Relaxed structures: HfSTe

In HfSTe, one S atom in 8 was replaced by Cl, Se or Sb. All runs used one cell of 24 atoms, in which the atoms and the lattice relaxed.

Cl substituting for S in HfSTe (P-6m2), 1 in 8, relaxed in PBE+D3(BJ) (VASP):
{"group": "P3m1", "cell": {"a": 7.233, "c": 13.084}, "sites": [["Cl", "1a", 0, 0, 0.3776], ["Hf", "1a", 0, 0, 0.9993], ["Hf", "1b", "1/3", "2/3", 0.5004], ["Hf", "3d", 0.0005, 0.5002, 0.9981], ["Hf", "3d", 0.3498, 0.1749, 0.505], ["S", "1a", 0, 0, 0.6088], ["S", "3d", 0.001, 0.5005, 0.6211], ["S", "3d", 0.0012, 0.5006, 0.3841], ["Te", "1b", "1/3", "2/3", 0.1478], ["Te", "1b", "1/3", "2/3", 0.8489], ["Te", "3d", 0.3327, 0.1664, 0.8498], ["Te", "3d", 0.3347, 0.1673, 0.1477]]}

Se substituting for S in HfSTe (P-6m2), 1 in 8, relaxed in PBE+D3(BJ) (VASP):
{"group": "P3m1", "cell": {"a": 7.255, "c": 13.03}, "sites": [["Hf", "1a", 0, 0, 0.9992], ["Hf", "1b", "1/3", "2/3", 0.4936], ["Hf", "3d", 0.0001, 0.5, 0.9987], ["Hf", "3d", 0.3371, 0.1686, 0.5057], ["S", "1a", 0, 0, 0.6186], ["S", "3d", 0.0047, 0.5023, 0.6194], ["S", "3d", 0.5021, 0.0041, 0.3839], ["Se", "1a", 0, 0, 0.3749], ["Te", "1b", "1/3", "2/3", 0.1482], ["Te", "1b", "1/3", "2/3", 0.8491], ["Te", "3d", 0.3331, 0.1666, 0.8496], ["Te", "3d", 0.3339, 0.1669, 0.1482]]}

Sb substituting for S in HfSTe (P-6m2), 1 in 8, relaxed in PBE+D3(BJ) (VASP):
{"group": "P3m1", "cell": {"a": 7.415, "c": 12.733}, "sites": [["Hf", "1a", 0, 0, 0.9946], ["Hf", "1b", "1/3", "2/3", 0.4949], ["Hf", "3d", 0.0017, 0.5009, 0.0039], ["Hf", "3d", 0.3677, 0.1838, 0.5048], ["S", "1a", 0, 0, 0.586], ["S", "3d", 0.0125, 0.5063, 0.6227], ["S", "3d", 0.5022, 0.0043, 0.3804], ["Sb", "1a", 0, 0, 0.371], ["Te", "1b", "1/3", "2/3", 0.1536], ["Te", "1b", "1/3", "2/3", 0.8543], ["Te", "3d", 0.3294, 0.1647, 0.1508], ["Te", "3d", 0.3374, 0.1687, 0.8526]]}
